Relaxed structures: Cd5Se2Te3

In Cd5Se2Te3, one Te atom in 9 (site 1 of 3) was replaced by Sb or Bi. All runs used one cell of 30 atoms, in which the atoms and the lattice relaxed.

Cd5Se2Te3 (Cm), relaxed in PBE (GPAW):
{"group": "Cm", "cell": {"a": 7.882, "b": 4.551, "c": 18.732, "beta": 98.1}, "sites": [["Cd", "2a", 0.0045, 0, 0.0136], ["Cd", "2a", 0.1016, 0.5, 0.8048], ["Cd", "2a", 0.1986, 0, 0.5959], ["Cd", "2a", 0.2955, 0.5, 0.3865], ["Cd", "2a", 0.4, 0, 0.1997], ["Se", "2a", 0.0527, 0, 0.1579], ["Se", "2a", 0.4481, 0, 0.3444], ["Te", "2a", 0.1526, 0.5, 0.958], ["Te", "2a", 0.2496, 0, 0.749], ["Te", "2a", 0.3467, 0.5, 0.5403]]}

Sb substituting for Te (site 1 of 3) in Cd5Se2Te3 (Cm), 1 in 9, spin-polarized, relaxed in PBE (GPAW):
30
Lattice="-0.0025 7.8569 0.0026 6.8005 3.9263 0.0052 -2.2775 -1.3149 -18.6458" pbc="T T T"
Te 2.256 1.303 -17.853
Te -0.017 5.232 -17.86
Te 4.52 5.226 -17.857
Cd 2.276 1.314 -15.017
Cd -0.03 5.241 -15.024
Cd 4.521 5.21 -15.021
Te 0.001 0.001 -13.969
Te 2.239 3.931 -13.964
Te 4.522 7.831 -13.962
Cd -0.055 -0.032 -11.124
Cd 2.315 3.898 -11.117
Cd 4.531 7.913 -11.114
Te -0.005 2.613 -10.073
Te 2.258 6.546 -10.07
Sb 4.526 2.613 -10.031
Cd -0.003 2.617 -7.186
Cd 4.534 2.618 -7.247
Cd 2.263 6.546 -7.184
Se 2.257 1.303 -6.399
Se 0.005 5.231 -6.398
Se 4.53 5.246 -6.395
Cd 2.261 1.306 -3.724
Cd 0.004 5.232 -3.723
Cd 4.531 5.245 -3.72
Se -0.007 -0.004 -2.937
Se 2.27 3.924 -2.927
Se 4.53 7.861 -2.924
Cd -0.003 -0.002 -0.27
Cd 2.267 3.926 -0.258
Cd 4.531 7.857 -0.255

Bi substituting for Te (site 1 of 3) in Cd5Se2Te3 (Cm), 1 in 9, spin-polarized, relaxed in PBE (GPAW):
30
Lattice="-0.003 7.8693 0.0021 6.8105 3.932 0.0042 -2.2787 -1.3156 -18.7056" pbc="T T T"
Te 2.263 1.306 -17.917
Te -0.016 5.242 -17.928
Te 4.529 5.234 -17.926
Cd 2.279 1.316 -15.081
Cd -0.027 5.249 -15.092
Cd 4.529 5.221 -15.09
Te 0.003 0.002 -14.043
Te 2.243 3.94 -14.037
Te 4.531 7.842 -14.035
Cd -0.007 -0.004 -11.204
Cd 2.271 3.935 -11.195
Cd 4.541 7.869 -11.193
Te -0.003 2.616 -10.095
Te 2.261 6.559 -10.092
Bi 4.532 2.617 -10.042
Cd -0.003 2.621 -7.197
Cd 4.541 2.622 -7.185
Cd 2.266 6.557 -7.195
Se 2.25 1.299 -6.398
Se 0.015 5.233 -6.397
Se 4.536 5.266 -6.395
Cd 2.259 1.304 -3.719
Cd 0.012 5.236 -3.718
Cd 4.537 5.262 -3.716
Se -0.01 -0.006 -2.941
Se 2.278 3.928 -2.928
Se 4.538 7.879 -2.926
Cd -0.004 -0.003 -0.273
Cd 2.271 3.932 -0.257
Cd 4.538 7.871 -0.255
